Relaxed structures: ScIrCoB2

One point defect at a time was put into ScIrCoB2: Ir-on-Co antisite; Ir vacancy. The perfect cell has 25 atoms. Its lattice was held, and the atoms relaxed.

A neutral Ir-on-Co antisite in ScIrCoB2 (I-4m2), 25-atom cell, relaxed in r2SCAN:
{"group": "I-4", "cell": {"a": 8.104, "c": 8.559}, "sites": [["B", "4e", 0, 0, 0.1133], ["B", "8g", 0.0994, 0.3003, 0.384], ["B", "8g", 0.1035, 0.2937, 0.6163], ["Co", "8g", 0.1015, 0.7983, 0.2497], ["Ir", "2c", 0, 0.5, 0.25], ["Ir", "2d", 0, 0.5, 0.75], ["Ir", "8g", 0.1011, 0.8072, 0.7504], ["Sc", "2b", 0, 0, 0.5], ["Sc", "8g", 0.1027, 0.2969, 0.0014]]}

A neutral Ir-on-Co antisite in ScIrCoB2 (I-4m2), 25-atom cell, relaxed in PBEsol:
{"group": "I-4", "cell": {"a": 8.046, "c": 8.53}, "sites": [["B", "4e", 0, 0, 0.1112], ["B", "8g", 0.0993, 0.3004, 0.3869], ["B", "8g", 0.1035, 0.2939, 0.6135], ["Co", "8g", 0.1014, 0.7982, 0.2497], ["Ir", "2c", 0, 0.5, 0.25], ["Ir", "2d", 0, 0.5, 0.75], ["Ir", "8g", 0.1011, 0.8072, 0.7502], ["Sc", "2b", 0, 0, 0.5], ["Sc", "8g", 0.1024, 0.2969, 0.0012]]}

A neutral Ir vacancy in ScIrCoB2 (I-4m2), 25-atom cell, relaxed in r2SCAN:
{"group": "I-4", "cell": {"a": 8.104, "c": 8.559}, "sites": [["B", "4e", 0, 0, 0.3856], ["B", "8g", 0.1004, 0.3035, 0.1123], ["B", "8g", 0.1042, 0.2912, 0.8826], ["Co", "2c", 0, 0.5, 0.25], ["Co", "8g", 0.0995, 0.7914, 0.75], ["Ir", "8g", 0.0968, 0.7998, 0.2507], ["Sc", "2a", 0, 0, 0], ["Sc", "8g", 0.0938, 0.3131, 0.5134]]}

A neutral Ir vacancy in ScIrCoB2 (I-4m2), 25-atom cell, relaxed in PBEsol:
{"group": "I-4", "cell": {"a": 8.046, "c": 8.53}, "sites": [["B", "4e", 0, 0, 0.3873], ["B", "8g", 0.1007, 0.3032, 0.1107], ["B", "8g", 0.1041, 0.2915, 0.8851], ["Co", "2c", 0, 0.5, 0.25], ["Co", "8g", 0.0991, 0.7905, 0.7501], ["Ir", "8g", 0.0968, 0.8, 0.2505], ["Sc", "2a", 0, 0, 0], ["Sc", "8g", 0.0943, 0.3122, 0.512]]}
